Relaxed structures from a DFT study of In on Li's site in LiNbO3 (R3c)

They can include metastable forms and reference structures, such as a clean host or a free molecule. Learned potentials proposed many of the starting structures, and made any amorphous part.

A periodic cell (16 Li, 16 Nb and 48 O atoms), relaxed in r2SCAN:
80
Lattice="-5.1376 -8.8986 0 -10.2753 0 0 -5.1376 -2.9662 -9.2559" pbc="T T T"
Li -12.844 -7.415 -9.241
Li -7.706 -7.415 -9.241
Li -10.275 -2.966 -9.241
Li -5.137 -2.966 -9.241
Nb -17.98 -10.38 -8.553
Nb -12.842 -10.38 -8.553
Nb -15.411 -5.93 -8.553
Nb -10.273 -5.931 -8.553
O -14.519 -10.562 -7.673
O -9.382 -10.562 -7.673
O -17.296 -8.841 -7.671
O -12.159 -8.841 -7.671
O -14.423 -7.295 -7.67
O -9.285 -7.295 -7.67
O -11.95 -6.113 -7.673
O -6.813 -6.113 -7.673
O -14.728 -4.392 -7.671
O -9.59 -4.392 -7.671
O -11.854 -2.846 -7.67
O -6.716 -2.846 -7.67
Li -15.412 -8.9 -6.927
Li -10.275 -8.9 -6.927
Li -12.844 -4.45 -6.927
Li -7.706 -4.45 -6.927
Nb -12.844 -7.414 -6.239
Nb -7.707 -7.414 -6.239
Nb -10.276 -2.964 -6.239
Nb -5.138 -2.964 -6.239
O -16.097 -10.324 -5.359
O -10.96 -10.324 -5.359
O -13.836 -8.779 -5.359
O -8.698 -8.779 -5.359
O -16.308 -7.593 -5.354
O -11.17 -7.593 -5.354
O -13.529 -5.875 -5.359
O -8.391 -5.875 -5.359
O -11.267 -4.33 -5.359
O -6.129 -4.33 -5.359
O -13.739 -3.144 -5.354
O -8.601 -3.144 -5.354
Li -10.275 -5.932 -4.613
Li -5.137 -5.932 -4.613
Li -7.706 -1.483 -4.613
Li -2.569 -1.483 -4.613
Nb -15.411 -8.897 -3.925
Nb -10.274 -8.897 -3.925
Nb -12.842 -4.447 -3.925
Nb -7.705 -4.447 -3.925
O -11.95 -9.079 -3.045
O -6.813 -9.079 -3.045
O -14.728 -7.358 -3.044
O -9.59 -7.358 -3.044
O -11.854 -5.812 -3.042
O -6.716 -5.812 -3.042
O -9.382 -4.629 -3.045
O -4.244 -4.629 -3.045
O -12.159 -2.909 -3.044
O -7.021 -2.909 -3.044
O -9.285 -1.363 -3.042
O -4.147 -1.363 -3.042
Li -12.844 -7.417 -2.299
Li -7.706 -7.417 -2.299
Li -10.275 -2.967 -2.299
Li -5.137 -2.967 -2.299
Nb -10.276 -5.93 -1.611
Nb -5.138 -5.93 -1.611
Nb -7.707 -1.481 -1.611
Nb -2.569 -1.481 -1.611
O -13.529 -8.841 -0.731
O -8.391 -8.841 -0.731
O -11.267 -7.296 -0.731
O -6.13 -7.296 -0.731
O -13.739 -6.11 -0.726
O -8.601 -6.11 -0.726
O -10.96 -4.392 -0.731
O -5.822 -4.392 -0.731
O -8.698 -2.847 -0.731
O -3.561 -2.847 -0.731
O -11.17 -1.661 -0.726
O -6.032 -1.661 -0.726

A periodic cell (1 In, 15 Li, 16 Nb and 48 O atoms, charge +2), relaxed in r2SCAN:
80
Lattice="-5.1376 -8.8986 0 -10.2753 0 0 -5.1376 -2.9662 -9.2559" pbc="T T T"
Li -12.806 -7.388 -9.233
Li -7.746 -7.391 -9.231
Li -10.269 -3.007 -9.237
Nb -17.847 -10.335 -8.547
Nb -12.941 -10.287 -8.546
Nb -15.44 -6.066 -8.542
Nb -10.272 -5.928 -8.514
O -9.347 -10.606 -7.74
O -12.153 -8.827 -7.656
O -9.274 -7.299 -7.661
O -11.963 -6.12 -7.665
O -6.831 -6.113 -7.662
O -14.779 -4.398 -7.738
O -9.59 -4.379 -7.66
O -11.839 -2.853 -7.658
O -6.691 -2.797 -7.736
O -14.554 -10.536 -7.643
O -17.255 -8.819 -7.638
O -14.426 -7.342 -7.639
Li -10.246 -8.919 -6.98
Li -12.868 -4.459 -6.981
Li -7.7 -4.419 -6.979
Li -15.411 -8.9 -6.822
Nb -12.829 -7.407 -6.204
Nb -7.715 -7.405 -6.204
Nb -10.28 -2.976 -6.205
Nb -5.137 -2.962 -6.188
O -10.954 -10.309 -5.377
O -8.694 -8.792 -5.367
O -13.547 -5.871 -5.365
O -6.139 -4.329 -5.373
O -13.73 -3.151 -5.369
O -8.591 -3.129 -5.359
O -16.095 -10.332 -5.34
O -13.83 -8.772 -5.342
O -16.315 -7.588 -5.334
O -11.151 -7.577 -5.331
O -8.408 -5.859 -5.338
O -11.268 -4.354 -5.34
Li -17.971 -10.381 -4.64
Li -12.842 -10.369 -4.643
Li -10.272 -5.929 -4.638
Li -5.143 -5.935 -4.638
Nb -15.407 -8.895 -3.906
Nb -10.28 -8.867 -3.939
Nb -12.812 -4.455 -3.943
Nb -7.726 -4.466 -3.941
O -11.928 -9.089 -3.06
O -6.716 -5.782 -3.052
O -4.253 -4.623 -3.06
O -12.183 -2.921 -3.056
O -7.006 -2.9 -3.06
O -4.149 -1.375 -3.059
O -6.799 -9.088 -3.012
O -14.74 -7.366 -3.004
O -9.567 -7.354 -3.027
O -11.86 -5.831 -3.026
O -9.396 -4.61 -3.029
O -9.285 -1.347 -3.004
Li -12.859 -7.465 -2.303
Li -7.649 -7.409 -2.307
Li -5.135 -2.965 -2.322
Li -10.311 -2.922 -2.303
Nb -10.273 -5.928 -1.654
Nb -5.089 -5.826 -1.653
Nb -7.644 -1.577 -1.654
Nb -2.682 -1.488 -1.655
O -13.458 -8.826 -0.787
O -6.173 -7.245 -0.789
O -11.192 -1.727 -0.786
O -8.376 -8.853 -0.705
O -11.249 -7.297 -0.722
O -13.758 -6.112 -0.696
O -8.607 -6.091 -0.714
O -10.971 -4.404 -0.719
O -5.834 -4.363 -0.727
O -3.583 -2.866 -0.73
O -8.694 -2.826 -0.701
O -6.005 -1.664 -0.723
In -15.41 -8.899 -0.089

A periodic cell (1 In, 15 Li, 16 Nb and 48 O atoms, charge +1, atomic moments summing to 0.9 μB), relaxed in r2SCAN:
80
Lattice="-5.1376 -8.8986 0 -10.2753 0 0 -5.1376 -2.9662 -9.2559" pbc="T T T"
Li -12.807 -7.366 -9.254
Li -10.268 -2.988 -9.25
Li -7.727 -7.399 -9.233
Nb -17.826 -10.359 -8.577
Nb -15.412 -6.095 -8.607
Nb -12.937 -10.278 -8.549
Nb -10.264 -5.923 -8.517
O -9.356 -10.589 -7.728
O -12.14 -8.826 -7.657
O -9.277 -7.301 -7.672
O -11.952 -6.113 -7.666
O -6.822 -6.107 -7.654
O -14.8 -4.381 -7.704
O -9.572 -4.383 -7.657
O -11.828 -2.875 -7.655
O -6.704 -2.792 -7.742
O -14.552 -10.532 -7.647
O -17.273 -8.842 -7.612
O -14.402 -7.349 -7.647
Li -10.229 -8.928 -6.989
Li -12.885 -4.468 -7.002
Li -7.67 -4.42 -6.999
Li -15.411 -8.898 -6.836
Nb -7.673 -7.385 -6.256
Nb -12.838 -7.406 -6.212
Nb -10.274 -2.978 -6.208
Nb -5.099 -2.97 -6.217
O -10.96 -10.314 -5.381
O -13.544 -5.863 -5.371
O -6.129 -4.305 -5.353
O -13.708 -3.141 -5.362
O -8.585 -3.122 -5.365
O -16.089 -10.335 -5.341
O -13.823 -8.776 -5.343
O -8.693 -8.749 -5.335
O -16.292 -7.591 -5.342
O -11.158 -7.573 -5.337
O -8.42 -5.864 -5.34
O -11.254 -4.357 -5.334
Li -10.265 -5.942 -4.655
Li -17.964 -10.361 -4.649
Li -12.829 -10.378 -4.646
Li -15.411 -5.927 -4.647
Nb -10.257 -8.897 -3.993
Nb -7.709 -4.499 -3.988
Nb -15.403 -8.888 -3.908
Nb -12.804 -4.453 -3.939
O -11.932 -9.094 -3.055
O -6.699 -5.802 -3.062
O -4.247 -4.622 -3.061
O -12.166 -2.924 -3.052
O -4.143 -1.398 -3.067
O -6.8 -9.085 -3.02
O -14.724 -7.368 -3.005
O -9.592 -7.387 -3
O -11.865 -5.835 -3.037
O -9.397 -4.606 -3.031
O -7.036 -2.931 -3.015
O -9.291 -1.341 -3.007
Li -12.836 -7.483 -2.286
Li -7.64 -7.41 -2.312
Li -5.141 -2.976 -2.332
Li -10.293 -2.923 -2.306
Nb -10.228 -5.921 -1.714
Nb -5.088 -5.831 -1.654
Nb -7.602 -1.551 -1.698
Nb -2.684 -1.489 -1.659
O -13.466 -8.805 -0.774
O -6.166 -7.257 -0.793
O -11.201 -1.715 -0.793
O -8.381 -8.854 -0.71
O -11.261 -7.261 -0.694
O -13.767 -6.101 -0.692
O -8.582 -6.09 -0.722
O -10.978 -4.407 -0.713
O -5.832 -4.364 -0.73
O -3.572 -2.872 -0.731
O -8.702 -2.772 -0.677
O -5.981 -1.66 -0.722
In -15.4 -8.911 -0.074

A periodic cell (1 In, 37 Li, 38 Nb and 114 O atoms, charge +2), relaxed in r2SCAN:
190
Lattice="7.7065 10.3818 4.6279 12.8441 -1.4831 -4.6279 -5.1376 11.8649 -4.6279" pbc="T T T"
O 8.346 8.942 -7.753
O 6.142 10.547 -7.753
O 8.632 11.653 -7.753
Li 5.139 8.917 -6.969
Li 10.258 8.889 -6.969
Li 7.725 13.336 -6.969
Nb 10.298 5.928 -6.222
Nb 2.555 10.364 -6.222
Nb 7.706 10.381 -6.206
Nb 10.267 14.851 -6.222
O 12.151 3.05 -5.37
O 9.282 4.573 -5.355
O 6.809 5.749 -5.366
O 11.961 5.763 -5.351
O 4.452 7.471 -5.366
O 9.586 7.477 -5.383
O 1.578 9.005 -5.352
O 6.715 9.012 -5.386
O 11.854 9.018 -5.366
O -0.865 10.199 -5.369
O 4.251 10.206 -5.381
O 9.387 10.208 -5.384
O 1.889 11.921 -5.355
O 7.017 11.924 -5.385
O 12.167 11.921 -5.367
O 4.143 13.474 -5.367
O 9.281 13.461 -5.383
O 6.813 14.656 -5.364
O 11.948 14.651 -5.354
O 9.579 16.376 -5.352
O 11.833 17.896 -5.37
Li 10.275 2.992 -4.627
Li 2.569 7.407 -4.617
Li 7.706 7.411 -4.625
Li 12.851 7.42 -4.617
Li 0.023 11.853 -4.627
Li 5.134 11.868 -4.625
Li 10.28 11.866 -4.625
Li 7.7 16.319 -4.617
Li 12.823 16.301 -4.627
Nb 10.167 0.089 -3.941
Nb 7.717 4.454 -3.927
Nb 12.852 4.453 -3.91
Nb -0.001 8.889 -3.911
Nb 5.128 8.899 -3.924
Nb 10.278 8.889 -3.924
Nb 2.568 13.336 -3.927
Nb -2.437 13.397 -3.941
Nb 7.712 13.355 -3.924
Nb 12.834 13.353 -3.927
Nb 15.389 17.657 -3.94
Nb 10.267 17.802 -3.911
O 5.819 1.544 -3.056
O 10.962 1.553 -3.052
O 8.699 3.086 -3.052
O 13.849 3.079 -3.053
O 6.022 4.269 -3.055
O 3.253 5.984 -3.054
O 8.391 5.989 -3.052
O 6.131 7.541 -3.06
O 11.271 7.533 -3.053
O -1.689 8.711 -3.054
O 3.457 8.717 -3.054
O 8.598 8.716 -3.061
O 13.741 8.722 -3.055
O 5.82 10.44 -3.06
O 10.954 10.437 -3.06
O -1.565 11.976 -3.052
O 3.561 11.985 -3.052
O 8.701 11.986 -3.061
O 13.841 11.978 -3.054
O 0.892 13.169 -3.052
O 6.034 13.165 -3.061
O 11.167 13.169 -3.053
O 16.303 13.164 -3.056
O 3.256 14.895 -3.054
O 8.391 14.892 -3.053
O 13.529 14.888 -3.051
O 0.997 16.434 -3.056
O 6.125 16.437 -3.054
O 13.723 17.613 -3.053
O 10.959 19.351 -3.053
O 8.559 -0.149 -3.038
O 3.549 3.078 -3.048
O 11.17 4.271 -3.046
O 13.532 5.993 -3.048
O 0.993 7.53 -3.048
O 0.683 10.435 -3.046
O 16.11 10.432 -3.048
O -1.838 14.907 -3.038
O 11.265 16.436 -3.046
O 16.398 16.383 -3.038
O 3.46 17.632 -3.049
O 8.593 17.62 -3.048
Li 7.685 1.503 -2.287
Li 5.139 5.942 -2.315
Li 10.276 5.937 -2.315
Li 15.389 5.917 -2.313
Li 0 5.96 -2.313
Li 2.574 10.378 -2.315
Li 7.707 10.381 -2.321
Li 12.835 10.377 -2.315
Li 0.03 14.839 -2.287
Li 5.146 14.824 -2.315
Li 10.271 14.828 -2.315
Li 15.406 14.8 -2.286
Li 7.732 19.266 -2.313
Nb 0.046 3.073 -1.678
Nb 17.865 7.402 -1.678
Nb 5.207 20.668 -1.678
Nb 5.158 2.992 -1.639
Nb 10.281 2.968 -1.608
Nb 2.567 7.416 -1.608
Nb 7.702 7.417 -1.614
Nb 12.845 7.413 -1.608
Nb -0.001 11.858 -1.608
Nb 5.142 11.866 -1.613
Nb 10.275 11.86 -1.614
Nb 15.38 11.869 -1.639
Nb 2.581 16.283 -1.639
Nb 7.708 16.315 -1.608
Nb 12.839 16.317 -1.608
O 1.951 0.061 -0.804
O 19.521 10.556 -0.804
O 1.647 20.526 -0.804
O 4.152 1.598 -0.743
O 1.658 2.786 -0.724
O 6.809 2.788 -0.738
O 4.444 4.502 -0.744
O 9.581 4.513 -0.735
O 1.569 6.052 -0.737
O 6.707 6.051 -0.746
O 11.849 6.05 -0.741
O 4.242 7.23 -0.741
O 9.38 7.239 -0.738
O 14.524 7.232 -0.736
O 17.309 8.942 -0.726
O 1.884 8.959 -0.742
O 7.02 8.958 -0.744
O 12.168 8.957 -0.743
O 4.147 10.503 -0.739
O 9.282 10.498 -0.744
O 14.429 10.495 -0.743
O 1.687 11.693 -0.734
O 6.817 11.688 -0.743
O 11.956 11.682 -0.745
O 17.089 11.696 -0.741
O 4.456 13.412 -0.746
O 9.591 13.403 -0.739
O 14.731 13.401 -0.739
O 11.851 14.938 -0.735
O 1.579 14.955 -0.739
O 6.709 14.957 -0.742
O 4.245 16.147 -0.742
O 9.385 16.136 -0.74
O 1.877 17.85 -0.742
O 7.026 17.861 -0.737
O 4.152 19.416 -0.725
Li 2.564 4.47 0.009
Li 7.694 4.452 -0.004
Li 5.139 8.894 -0.024
Li 10.279 8.902 -0.024
Li 15.398 8.884 0.009
Li 7.702 13.35 -0.024
Li 12.849 13.335 -0.004
Li 2.578 13.358 -0.004
Li 5.158 17.791 0.009
Nb 5.131 5.924 0.695
Nb 10.257 5.9 0.677
Nb 2.55 10.412 0.677
Nb 7.706 10.381 0.687
Nb 12.853 10.38 0.695
Nb 5.134 14.839 0.695
Nb 10.312 14.831 0.677
O 3.456 5.75 1.581
O 5.802 7.472 1.559
O 10.98 7.465 1.56
O 3.545 9.004 1.56
O 8.696 9.03 1.591
O 13.842 9.016 1.582
O 6.041 10.199 1.59
O 11.177 10.186 1.559
O 8.382 11.913 1.592
O 6.139 13.485 1.56
O 8.594 14.673 1.559
O 5.822 16.376 1.582
Li 7.672 7.442 2.297
Li 10.271 11.822 2.297
Li 5.178 11.879 2.296
In 7.707 10.381 4.543

A periodic cell (38 Li, 38 Nb and 114 O atoms), relaxed in r2SCAN:
190
Lattice="7.7065 10.3818 4.6279 12.8441 -1.4831 -4.6279 -5.1376 11.8649 -4.6279" pbc="T T T"
Li 7.707 10.383 -9.244
O 8.391 8.957 -7.672
O 6.131 10.502 -7.672
O 8.598 11.684 -7.672
Li 5.138 8.899 -6.93
Li 10.276 8.898 -6.93
Li 7.707 13.348 -6.93
Nb 10.275 5.932 -6.235
Nb 2.568 10.382 -6.235
Nb 7.706 10.382 -6.235
Nb 10.275 14.831 -6.235
O 12.161 3.025 -5.36
O 9.281 4.569 -5.358
O 6.814 5.755 -5.356
O 11.951 5.755 -5.356
O 4.454 7.475 -5.36
O 9.592 7.474 -5.36
O 1.574 9.019 -5.358
O 6.712 9.019 -5.359
O 11.85 9.019 -5.358
O -0.893 10.204 -5.357
O 4.245 10.204 -5.356
O 9.383 10.204 -5.356
O 1.885 11.924 -5.359
O 7.023 11.924 -5.36
O 12.16 11.924 -5.359
O 4.143 13.467 -5.358
O 9.281 13.468 -5.358
O 6.814 14.653 -5.356
O 11.951 14.653 -5.356
O 9.592 16.373 -5.359
O 11.849 17.917 -5.359
Li 10.276 2.967 -4.616
Li 2.57 7.417 -4.616
Li 7.708 7.417 -4.616
Li 12.845 7.416 -4.616
Li 0.001 11.866 -4.616
Li 5.139 11.865 -4.616
Li 10.276 11.866 -4.616
Li 7.707 16.315 -4.616
Li 12.845 16.315 -4.616
Nb 10.275 0 -3.921
Nb 12.844 4.45 -3.921
Nb 7.706 4.45 -3.92
Nb 0 8.9 -3.921
Nb 5.138 8.9 -3.921
Nb 10.275 8.899 -3.921
Nb -2.569 13.349 -3.921
Nb 2.569 13.349 -3.92
Nb 7.707 13.349 -3.921
Nb 12.844 13.348 -3.92
Nb 10.275 17.798 -3.921
Nb 15.413 17.798 -3.921
O 8.598 -0.181 -3.045
O 5.823 1.541 -3.045
O 10.96 1.541 -3.045
O 3.562 3.086 -3.044
O 8.699 3.086 -3.044
O 13.837 3.087 -3.043
O 6.029 4.268 -3.044
O 11.167 4.268 -3.044
O 3.254 5.991 -3.044
O 8.391 5.99 -3.044
O 13.529 5.99 -3.044
O 0.992 7.536 -3.044
O 6.13 7.536 -3.044
O 11.268 7.535 -3.044
O -1.677 8.718 -3.044
O 3.46 8.718 -3.045
O 8.598 8.718 -3.044
O 13.735 8.718 -3.044
O 0.685 10.44 -3.044
O 5.822 10.44 -3.044
O 10.96 10.44 -3.045
O 16.098 10.44 -3.045
O -1.577 11.986 -3.044
O 3.562 11.985 -3.044
O 8.699 11.985 -3.044
O 13.837 11.985 -3.044
O 0.892 13.167 -3.044
O 6.029 13.167 -3.045
O 11.167 13.167 -3.044
O 16.305 13.167 -3.045
O -1.884 14.889 -3.044
O 3.254 14.889 -3.044
O 8.392 14.889 -3.045
O 13.529 14.889 -3.045
O 0.993 16.434 -3.044
O 6.13 16.434 -3.044
O 11.268 16.435 -3.043
O 16.406 16.434 -3.044
O 3.461 17.617 -3.044
O 8.598 17.617 -3.045
O 13.736 17.617 -3.044
O 10.96 19.338 -3.044
Li 7.707 1.483 -2.302
Li 0.001 5.932 -2.302
Li 5.139 5.932 -2.302
Li 10.276 5.932 -2.302
Li 15.413 5.932 -2.302
Li 2.57 10.382 -2.302
Li 7.707 10.382 -2.302
Li 12.845 10.381 -2.302
Li 0.001 14.831 -2.302
Li 5.139 14.831 -2.302
Li 10.276 14.831 -2.302
Li 15.414 14.831 -2.302
Li 7.707 19.28 -2.302
Nb 0 2.967 -1.607
Nb 5.137 2.966 -1.607
Nb 10.275 2.966 -1.607
Nb 2.568 7.416 -1.607
Nb 7.706 7.416 -1.607
Nb 12.844 7.416 -1.607
Nb 17.981 7.416 -1.607
Nb -0.001 11.866 -1.607
Nb 5.137 11.865 -1.606
Nb 10.275 11.865 -1.606
Nb 15.413 11.865 -1.607
Nb 2.568 16.315 -1.607
Nb 7.706 16.315 -1.607
Nb 12.844 16.315 -1.607
Nb 5.137 20.764 -1.607
O 1.885 0.059 -0.732
O 4.143 1.603 -0.73
O 1.676 2.789 -0.728
O 6.813 2.788 -0.728
O 4.454 4.509 -0.732
O 9.592 4.508 -0.732
O 1.574 6.052 -0.73
O 6.712 6.052 -0.73
O 11.85 6.052 -0.73
O 4.245 7.238 -0.728
O 9.383 7.237 -0.728
O 14.52 7.238 -0.728
O 1.885 8.957 -0.731
O 7.023 8.958 -0.732
O 12.161 8.958 -0.732
O 17.298 8.958 -0.732
O 4.143 10.502 -0.73
O 9.281 10.501 -0.731
O 14.418 10.501 -0.731
O 19.556 10.501 -0.731
O 1.676 11.687 -0.728
O 6.814 11.687 -0.728
O 11.952 11.687 -0.728
O 17.089 11.687 -0.728
O 4.454 13.407 -0.732
O 9.592 13.407 -0.732
O 14.73 13.407 -0.732
O 1.574 14.951 -0.73
O 6.712 14.951 -0.73
O 11.85 14.951 -0.73
O 4.245 16.137 -0.728
O 9.382 16.137 -0.728
O 1.885 17.857 -0.732
O 7.023 17.857 -0.732
O 4.143 19.4 -0.73
O 1.676 20.586 -0.728
Li 7.708 4.45 0.012
Li 2.57 4.45 0.012
Li 5.138 8.9 0.012
Li 10.276 8.899 0.012
Li 15.414 8.899 0.012
Li 2.57 13.349 0.012
Li 7.708 13.349 0.012
Li 12.845 13.349 0.012
Li 5.139 17.798 0.012
Nb 5.138 5.934 0.707
Nb 10.276 5.933 0.707
Nb 2.569 10.382 0.707
Nb 7.706 10.382 0.707
Nb 12.844 10.382 0.707
Nb 5.138 14.832 0.707
Nb 10.275 14.832 0.708
O 3.46 5.752 1.584
O 5.823 7.474 1.584
O 10.961 7.473 1.583
O 3.561 9.018 1.584
O 8.699 9.019 1.584
O 13.837 9.019 1.584
O 6.029 10.201 1.583
O 11.167 10.201 1.583
O 8.391 11.923 1.583
O 6.131 13.468 1.584
O 8.598 14.651 1.584
O 5.823 16.372 1.583
Li 7.707 7.415 2.326
Li 5.138 11.864 2.326
Li 10.276 11.865 2.326

A periodic cell (1 In, 37 Li, 38 Nb and 114 O atoms, charge +1, atomic moments summing to 0.9 μB), relaxed in r2SCAN:
190
Lattice="7.7065 10.3818 4.6279 12.8441 -1.4831 -4.6279 -5.1376 11.8649 -4.6279" pbc="T T T"
O 8.315 8.971 -7.713
O 6.134 10.552 -7.744
O 8.639 11.66 -7.738
Li 5.153 8.912 -6.974
Li 10.24 8.876 -6.982
Li 7.729 13.32 -6.969
Nb 10.299 5.92 -6.225
Nb 2.563 10.348 -6.226
Nb 7.724 10.353 -6.205
Nb 10.274 14.837 -6.224
O 12.154 3.042 -5.372
O 6.824 5.739 -5.36
O 11.968 5.755 -5.352
O 9.591 7.467 -5.381
O 1.588 8.988 -5.353
O 6.717 9.007 -5.362
O 11.862 9.001 -5.363
O -0.843 10.192 -5.365
O 4.256 10.198 -5.379
O 9.402 10.201 -5.371
O 1.888 11.899 -5.359
O 7.023 11.921 -5.396
O 12.162 11.901 -5.369
O 4.146 13.457 -5.365
O 9.287 13.453 -5.382
O 6.814 14.652 -5.361
O 9.579 16.367 -5.355
O 11.837 17.887 -5.369
O 9.295 4.56 -5.347
O 4.441 7.47 -5.342
O 11.946 14.65 -5.347
Li 10.288 2.989 -4.635
Li 2.568 7.395 -4.613
Li 7.713 7.401 -4.62
Li 12.857 7.409 -4.616
Li 0.037 11.84 -4.632
Li 5.148 11.853 -4.631
Li 10.288 11.861 -4.619
Li 7.704 16.306 -4.617
Li 12.823 16.299 -4.614
Nb 15.416 17.625 -3.978
Nb 10.172 0.081 -3.947
Nb 7.723 4.449 -3.926
Nb 12.853 4.44 -3.917
Nb 0.005 8.88 -3.913
Nb 5.127 8.886 -3.924
Nb 10.286 8.879 -3.925
Nb 2.576 13.317 -3.928
Nb 7.714 13.334 -3.934
Nb 12.865 13.346 -3.936
Nb -2.441 13.384 -3.945
Nb 10.272 17.786 -3.912
O 5.828 1.537 -3.058
O 10.964 1.552 -3.059
O 8.697 3.075 -3.052
O 13.852 3.072 -3.056
O 6.031 4.265 -3.051
O 3.255 5.982 -3.052
O 8.402 5.982 -3.05
O 6.138 7.532 -3.054
O 11.275 7.52 -3.05
O -1.681 8.704 -3.052
O 8.604 8.709 -3.058
O 13.745 8.713 -3.057
O 5.826 10.431 -3.058
O 10.966 10.419 -3.056
O 16.128 10.421 -3.05
O -1.564 11.962 -3.053
O 3.567 11.963 -3.051
O 8.706 11.967 -3.065
O 13.852 11.957 -3.053
O 11.177 13.147 -3.063
O 0.896 13.151 -3.055
O 6.037 13.153 -3.06
O 16.308 13.16 -3.058
O 8.4 14.871 -3.055
O 0.996 16.418 -3.063
O 6.14 16.414 -3.064
O 8.594 17.614 -3.05
O 10.964 19.342 -3.06
O 8.567 -0.156 -3.035
O 3.558 3.07 -3.05
O 11.172 4.265 -3.046
O 13.533 5.981 -3.044
O 1 7.52 -3.048
O 3.458 8.716 -3.042
O 0.694 10.42 -3.044
O -1.834 14.896 -3.032
O 3.262 14.86 -3.045
O 13.532 14.865 -3.033
O 11.259 16.423 -3.047
O 16.414 16.368 -3.027
O 3.456 17.609 -3.039
O 13.713 17.602 -3.025
Li 7.687 1.492 -2.278
Li 5.146 5.942 -2.316
Li 10.284 5.93 -2.321
Li 15.384 5.906 -2.319
Li 0.014 5.953 -2.325
Li 2.577 10.366 -2.321
Li 7.712 10.37 -2.32
Li 12.839 10.361 -2.317
Li 0.041 14.826 -2.279
Li 5.157 14.807 -2.32
Li 10.288 14.812 -2.325
Li 15.411 14.792 -2.283
Li 7.734 19.246 -2.318
Nb 0.061 3.07 -1.688
Nb 17.867 7.394 -1.683
Nb 2.596 16.286 -1.657
Nb 5.233 20.677 -1.684
Nb 5.161 2.982 -1.643
Nb 10.285 2.951 -1.616
Nb 2.572 7.41 -1.606
Nb 7.708 7.411 -1.612
Nb 12.855 7.404 -1.612
Nb -0.005 11.85 -1.615
Nb 5.148 11.852 -1.616
Nb 10.286 11.859 -1.623
Nb 15.385 11.859 -1.643
Nb 7.71 16.3 -1.615
Nb 12.874 16.354 -1.633
O 1.945 0.078 -0.795
O 19.536 10.545 -0.802
O 17.098 11.69 -0.751
O 1.639 20.516 -0.8
O 4.162 1.59 -0.742
O 1.666 2.788 -0.721
O 6.813 2.772 -0.741
O 4.451 4.495 -0.744
O 9.569 4.49 -0.737
O 1.574 6.043 -0.738
O 6.715 6.044 -0.744
O 11.856 6.05 -0.731
O 4.249 7.224 -0.741
O 9.387 7.231 -0.736
O 14.532 7.225 -0.741
O 1.885 8.948 -0.74
O 12.17 8.948 -0.737
O 17.31 8.935 -0.728
O 7.023 8.95 -0.745
O 4.154 10.486 -0.738
O 9.289 10.492 -0.747
O 14.445 10.479 -0.746
O 1.689 11.684 -0.731
O 6.824 11.683 -0.744
O 11.965 11.672 -0.745
O 4.461 13.398 -0.746
O 9.595 13.39 -0.745
O 14.737 13.392 -0.746
O 1.557 14.939 -0.741
O 6.713 14.941 -0.747
O 11.85 14.945 -0.739
O 4.252 16.14 -0.737
O 9.384 16.127 -0.741
O 1.86 17.828 -0.728
O 7.029 17.845 -0.735
O 4.147 19.455 -0.676
Li 7.691 4.434 -0.006
Li 2.57 4.474 0.009
Li 5.146 8.883 -0.035
Li 10.284 8.9 -0.039
Li 15.397 8.861 0.008
Li 7.713 13.343 -0.037
Li 12.852 13.339 -0.028
Li 2.578 13.365 -0.038
Li 5.174 17.787 0.002
Nb 5.136 5.914 0.697
Nb 10.266 5.872 0.659
Nb 2.556 10.414 0.671
Nb 7.716 10.374 0.689
Nb 12.862 10.372 0.689
Nb 5.14 14.833 0.693
Nb 10.347 14.832 0.654
O 3.459 5.745 1.578
O 10.944 7.427 1.613
O 5.812 7.461 1.559
O 3.546 8.994 1.559
O 8.7 9.026 1.596
O 13.844 9.004 1.578
O 6.047 10.193 1.588
O 11.186 10.185 1.563
O 8.391 11.905 1.589
O 6.142 13.476 1.56
O 8.611 14.655 1.552
O 5.834 16.366 1.582
Li 7.689 7.423 2.294
Li 10.283 11.818 2.292
Li 5.189 11.878 2.294
In 7.711 10.361 4.556

A periodic cell (16 Li, 16 Nb and 48 O atoms), relaxed in HSE06:
80
Lattice="-5.1376 -8.8986 0 -10.2753 0 0 -5.1376 -2.9662 -9.2559" pbc="T T T"
Nb -17.98 -10.379 -8.542
Nb -12.842 -10.379 -8.542
Nb -15.411 -5.93 -8.542
Nb -10.273 -5.93 -8.542
O -14.478 -10.599 -7.668
O -9.34 -10.599 -7.668
O -17.347 -8.86 -7.665
O -12.21 -8.86 -7.665
O -14.412 -7.241 -7.664
O -9.274 -7.241 -7.664
O -11.909 -6.15 -7.668
O -6.771 -6.15 -7.668
O -14.779 -4.411 -7.665
O -9.641 -4.411 -7.665
O -11.843 -2.792 -7.664
O -6.706 -2.792 -7.664
Li -15.411 -8.9 -6.956
Li -10.274 -8.9 -6.956
Li -12.843 -4.45 -6.956
Li -7.705 -4.45 -6.956
Nb -12.845 -7.413 -6.228
Nb -7.707 -7.414 -6.228
Nb -10.276 -2.964 -6.228
Nb -5.139 -2.964 -6.228
O -16.046 -10.342 -5.354
O -10.908 -10.342 -5.354
O -13.848 -8.725 -5.354
O -8.71 -8.725 -5.354
O -13.477 -5.893 -5.354
O -8.339 -5.893 -5.354
O -11.279 -4.276 -5.354
O -6.141 -4.276 -5.354
O -16.35 -7.629 -5.347
O -11.212 -7.629 -5.347
O -13.781 -3.18 -5.347
O -8.644 -3.18 -5.347
Li -17.981 -10.381 -4.642
Li -12.843 -10.381 -4.642
Li -15.412 -5.931 -4.642
Li -10.274 -5.931 -4.642
Nb -15.411 -8.896 -3.914
Nb -10.273 -8.896 -3.914
Nb -12.842 -4.447 -3.914
Nb -7.704 -4.447 -3.914
O -11.909 -9.116 -3.04
O -6.772 -9.116 -3.04
O -14.779 -7.377 -3.037
O -9.641 -7.377 -3.037
O -11.843 -5.758 -3.036
O -6.705 -5.758 -3.036
O -9.34 -4.667 -3.04
O -4.203 -4.667 -3.04
O -12.21 -2.928 -3.037
O -7.072 -2.928 -3.037
O -9.274 -1.309 -3.036
O -4.137 -1.309 -3.036
Li -12.843 -7.417 -2.328
Li -7.705 -7.416 -2.328
Li -10.274 -2.967 -2.328
Li -5.136 -2.967 -2.328
Nb -10.276 -5.93 -1.6
Nb -5.139 -5.93 -1.6
Nb -7.707 -1.481 -1.6
Nb -2.57 -1.481 -1.6
O -13.477 -8.859 -0.726
O -8.339 -8.859 -0.726
O -11.279 -7.242 -0.726
O -6.141 -7.242 -0.726
O -13.781 -6.146 -0.719
O -8.644 -6.146 -0.719
O -10.908 -4.41 -0.726
O -5.77 -4.41 -0.726
O -8.71 -2.793 -0.726
O -3.572 -2.793 -0.726
O -11.213 -1.696 -0.719
O -6.075 -1.696 -0.719
Li -15.412 -8.898 -0.014
Li -10.274 -8.898 -0.014
Li -12.843 -4.448 -0.014
Li -7.706 -4.448 -0.014
